Relaxed structures: PbO2

In PbO2, one Pb atom in 8 was replaced by Be, Y or Gd. All runs used one cell of 24 atoms, in which the atoms and the lattice relaxed.

PbO2 (Pbcn), relaxed in PBEsol:
{"group": "Pbcn", "cell": {"a": 5.066, "b": 5.932, "c": 5.479}, "sites": [["O", "8d", 0.2347, 0.0916, 0.5695], ["Pb", "4c", 0, 0.1814, 0.25]]}

Be substituting for Pb in PbO2 (Pbcn), 1 in 8, spin-polarized, relaxed in PBEsol:
24
Lattice="-5.0687 -0.1754 -5.455 4.816 -0.1411 -5.2255 4.9231 -5.9942 -0.067" pbc="T T T"
Pb 2.261 -4.545 -9.351
Pb -0.151 -1.44 -9.253
O 3.248 -2.544 -8.694
O 3.777 -5.678 -8.395
O 1.119 -3.818 -7.703
O 0.953 -0.943 -7.456
Pb 2.492 -2.263 -6.693
O -1.066 -0.873 -6.335
Be 5.113 -4.07 -5.929
O -1.448 -3.816 -5.861
O 3.519 -3.891 -5.755
O 3.652 -0.8 -5.564
O 1.121 -5.717 -5.116
O 5.796 -5.299 -5.092
O 5.928 -2.751 -5.006
O 1.167 -2.572 -4.98
Pb -0.136 -1.026 -4.266
Pb 2.152 -4.215 -3.946
O 3.52 -5.632 -3.098
O 3.535 -2.693 -3.081
O 1.147 -0.545 -2.482
O 1.055 -3.579 -2.15
Pb 4.845 -5.057 -1.411
Pb 2.379 -2 -1.427

Y substituting for Pb in PbO2 (Pbcn), 1 in 8, spin-polarized, relaxed in PBEsol:
24
Lattice="-5.0909 0 -5.4268 5.209 0 -5.5346 5.1499 -5.8522 -0.0539" pbc="T T T"
Pb 2.678 -4.061 -9.618
Pb 0.136 -1.095 -9.612
O 4.055 -5.361 -8.666
O 3.918 -2.482 -8.562
O 1.433 -3.465 -7.887
O 1.287 -0.507 -7.858
Y 5.224 -4.617 -6.905
Pb 2.592 -1.835 -6.872
O 3.717 -3.421 -5.873
O 4.012 -0.526 -5.922
O -1.285 -3.465 -5.814
O -1.139 -0.507 -5.843
O 6.53 -2.482 -5.248
O 6.392 -5.361 -5.144
O 1.276 -5.337 -5.108
O 1.347 -2.384 -5.133
Pb 2.619 -3.951 -4.137
Pb 0.012 -1.095 -4.089
O 3.962 -5.337 -3.167
O 3.892 -2.384 -3.141
O 1.522 -3.421 -2.402
O 1.227 -0.526 -2.353
Pb 5.165 -4.77 -1.424
Pb 2.647 -1.835 -1.403

Y substituting for Pb in PbO2 (Pbcn), 1 in 8, spin-polarized, relaxed in r2SCAN:
24
Lattice="-5.0803 0 -5.4433 5.1935 0 -5.5469 5.1369 -5.8708 -0.0518" pbc="T T T"
Pb 2.667 -4.043 -9.642
Pb 0.139 -1.082 -9.643
O 4.037 -5.361 -8.712
O 3.888 -2.465 -8.603
O 1.437 -3.506 -7.887
O 1.284 -0.544 -7.878
Y 5.208 -4.661 -6.921
Pb 2.579 -1.862 -6.887
O 4.017 -0.562 -5.958
O -1.295 -3.506 -5.85
O 3.689 -3.452 -5.896
O -1.143 -0.544 -5.86
O 6.528 -2.465 -5.239
O 6.378 -5.361 -5.129
O 1.241 -5.313 -5.096
O 1.357 -2.349 -5.12
Pb 2.611 -3.947 -4.147
Pb 0.003 -1.082 -4.094
O 3.981 -5.313 -3.199
O 3.865 -2.349 -3.174
O 1.533 -3.452 -2.399
O 1.205 -0.562 -2.336
Pb 5.151 -4.806 -1.426
Pb 2.643 -1.862 -1.407

Y substituting for Pb in PbO2 (Pbcn), 1 in 8, spin-polarized, relaxed in HSE06:
24
Lattice="-5.0241 0 -5.4192 5.1305 0 -5.5172 5.0773 -5.9179 -0.049" pbc="T T T"
Pb 2.632 -3.992 -9.594
Pb 0.149 -1.075 -9.611
O 3.962 -5.373 -8.686
O 3.824 -2.46 -8.569
O 1.431 -3.573 -7.825
O 1.255 -0.597 -7.834
Y 5.144 -4.748 -6.884
Pb 2.536 -1.909 -6.84
O 3.632 -3.514 -5.874
O 3.982 -0.61 -5.945
O -1.298 -3.573 -5.845
O -1.122 -0.597 -5.836
O 6.464 -2.46 -5.2
O 6.325 -5.373 -5.083
O 1.364 -2.3 -5.057
O 1.184 -5.309 -5.036
Pb 2.579 -3.952 -4.126
Pb -0.016 -1.075 -4.06
O 3.973 -5.309 -3.215
O 3.793 -2.3 -3.194
O 1.525 -3.514 -2.377
O 1.175 -0.61 -2.307
Pb 5.091 -4.884 -1.416
Pb 2.621 -1.909 -1.411

Y substituting for Pb in PbO2 (Pbcn), 1 in 8, spin-polarized, relaxed in PBE0:
24
Lattice="-5.0227 0 -5.4145 5.1304 0 -5.5136 5.0766 -5.9145 -0.0496" pbc="T T T"
Pb 2.632 -3.987 -9.587
Pb 0.151 -1.078 -9.604
O 3.961 -5.37 -8.678
O 3.825 -2.46 -8.56
O 1.43 -3.569 -7.821
O 1.256 -0.595 -7.83
Y 5.144 -4.742 -6.88
Pb 2.535 -1.906 -6.833
O 3.632 -3.511 -5.869
O 3.981 -0.608 -5.939
O -1.296 -3.569 -5.84
O -1.122 -0.595 -5.831
O 6.462 -2.46 -5.2
O 6.327 -5.37 -5.081
O 1.364 -2.3 -5.054
O 1.183 -5.308 -5.033
Pb 2.579 -3.953 -4.123
Pb -0.017 -1.078 -4.056
O 3.974 -5.308 -3.213
O 3.794 -2.3 -3.192
O 1.526 -3.511 -2.376
O 1.176 -0.608 -2.307
Pb 5.09 -4.88 -1.416
Pb 2.622 -1.906 -1.412

Gd substituting for Pb in PbO2 (Pbcn), 1 in 8, spin-polarized, relaxed in PBEsol:
24
Lattice="-5.082 0 -5.4208 5.2238 0 -5.5505 5.1529 -5.8629 -0.0648" pbc="T T T"
Pb 2.701 -4.05 -9.632
Pb 0.155 -1.11 -9.638
O 4.066 -5.38 -8.686
O 3.943 -2.494 -8.56
O 1.449 -3.468 -7.905
O 1.307 -0.513 -7.889
Gd 5.242 -4.629 -6.922
Pb 2.601 -1.84 -6.883
O 3.725 -3.42 -5.873
O 4.02 -0.523 -5.941
O -1.272 -3.468 -5.81
O -1.129 -0.513 -5.825
O 6.54 -2.494 -5.283
O 6.417 -5.38 -5.158
O 1.276 -5.343 -5.112
O 1.359 -2.38 -5.143
Pb 2.63 -3.962 -4.147
Pb 0.022 -1.11 -4.076
O 3.984 -5.343 -3.181
O 3.901 -2.38 -3.151
O 1.534 -3.42 -2.42
O 1.239 -0.523 -2.353
Pb 5.171 -4.772 -1.436
Pb 2.658 -1.84 -1.41

Gd substituting for Pb in PbO2 (Pbcn), 1 in 8, spin-polarized, relaxed in r2SCAN:
24
Lattice="-5.0717 0 -5.4267 5.2187 0 -5.5616 5.1452 -5.8907 -0.0674" pbc="T T T"
Pb 0.176 -1.102 -9.663
Pb 2.701 -4.033 -9.648
O 4.046 -5.399 -8.72
O 3.93 -2.491 -8.587
O 1.46 -3.515 -7.899
O 1.314 -0.552 -7.905
Gd 5.237 -4.67 -6.935
Pb 2.592 -1.868 -6.89
O 4.039 -0.563 -5.976
O 3.696 -3.456 -5.89
O -1.276 -3.515 -5.836
O -1.131 -0.552 -5.831
O 6.545 -2.491 -5.283
O 6.428 -5.399 -5.15
O 1.241 -5.322 -5.091
O 1.374 -2.337 -5.12
Pb 2.628 -3.962 -4.154
Pb 0.008 -1.102 -4.073
O 4.015 -5.322 -3.218
O 3.881 -2.337 -3.189
O 1.559 -3.456 -2.419
O 1.216 -0.563 -2.333
Pb 5.164 -4.815 -1.441
Pb 2.663 -1.868 -1.419

Gd substituting for Pb in PbO2 (Pbcn), 1 in 8, spin-polarized, relaxed in HSE06:
24
Lattice="-5.0181 0 -5.3998 5.1496 0 -5.521 5.0839 -5.9587 -0.0606" pbc="T T T"
Pb 2.657 -3.994 -9.586
Pb 0.177 -1.099 -9.616
O 3.965 -5.415 -8.672
O 3.845 -2.475 -8.545
O 1.449 -3.6 -7.821
O 1.281 -0.614 -7.85
Gd 5.166 -4.781 -6.886
Pb 2.538 -1.927 -6.827
O 3.636 -3.525 -5.86
O 3.993 -0.613 -5.946
O -1.284 -3.6 -5.83
O -1.116 -0.614 -5.801
O 6.487 -2.475 -5.227
O 6.367 -5.415 -5.1
O 1.183 -5.34 -5.027
O 1.369 -2.309 -5.05
Pb 2.591 -3.979 -4.126
Pb -0.012 -1.099 -4.035
O 3.999 -5.34 -3.225
O 3.813 -2.309 -3.202
O 1.546 -3.525 -2.391
O 1.19 -0.613 -2.305
Pb 5.1 -4.916 -1.426
Pb 2.644 -1.927 -1.424

Gd substituting for Pb in PbO2 (Pbcn), 1 in 8, spin-polarized, relaxed in PBE0:
24
Lattice="-5.0168 0 -5.3937 5.1515 0 -5.5177 5.0842 -5.9526 -0.062" pbc="T T T"
Pb 2.66 -3.991 -9.579
Pb 0.179 -1.102 -9.609
O 3.965 -5.41 -8.661
O 3.849 -2.474 -8.535
O 1.451 -3.593 -7.817
O 1.283 -0.613 -7.846
Gd 5.168 -4.774 -6.882
Pb 2.541 -1.922 -6.82
O 3.637 -3.52 -5.855
O 3.993 -0.608 -5.939
O -1.282 -3.593 -5.823
O -1.115 -0.613 -5.794
O 6.488 -2.474 -5.229
O 6.371 -5.41 -5.102
O 1.185 -5.337 -5.024
O 1.369 -2.31 -5.047
Pb 2.593 -3.979 -4.123
Pb -0.011 -1.102 -4.03
O 4 -5.337 -3.222
O 3.816 -2.31 -3.199
O 1.548 -3.52 -2.391
O 1.192 -0.608 -2.306
Pb 5.101 -4.908 -1.426
Pb 2.644 -1.922 -1.426
